Relaxed structures: Be2RuPt

Hydrostatic pressure was applied to Be2RuPt. The atoms and the lattice relaxed at each pressure.

Be2RuPt (P4/mmm), at 2 GPa, relaxed in PBEsol:
{"group": "P4/mmm", "cell": {"a": 2.765, "c": 5.603}, "sites": [["Be", "2g", 0, 0, 0.2414], ["Pt", "1d", 0.5, 0.5, 0.5], ["Ru", "1c", 0.5, 0.5, 0]]}

Be2RuPt (P4/mmm), at 4 GPa, relaxed in PBEsol:
{"group": "P4/mmm", "cell": {"a": 2.758, "c": 5.588}, "sites": [["Be", "2g", 0, 0, 0.2414], ["Pt", "1d", 0.5, 0.5, 0.5], ["Ru", "1c", 0.5, 0.5, 0]]}

Be2RuPt (P4/mmm), at 6 GPa, relaxed in PBEsol:
{"group": "P4/mmm", "cell": {"a": 2.751, "c": 5.573}, "sites": [["Be", "2g", 0, 0, 0.2414], ["Pt", "1d", 0.5, 0.5, 0.5], ["Ru", "1c", 0.5, 0.5, 0]]}

Be2RuPt (P4/mmm), at 8 GPa, relaxed in PBEsol:
{"group": "P4/mmm", "cell": {"a": 2.744, "c": 5.559}, "sites": [["Be", "2g", 0, 0, 0.2415], ["Pt", "1d", 0.5, 0.5, 0.5], ["Ru", "1c", 0.5, 0.5, 0]]}
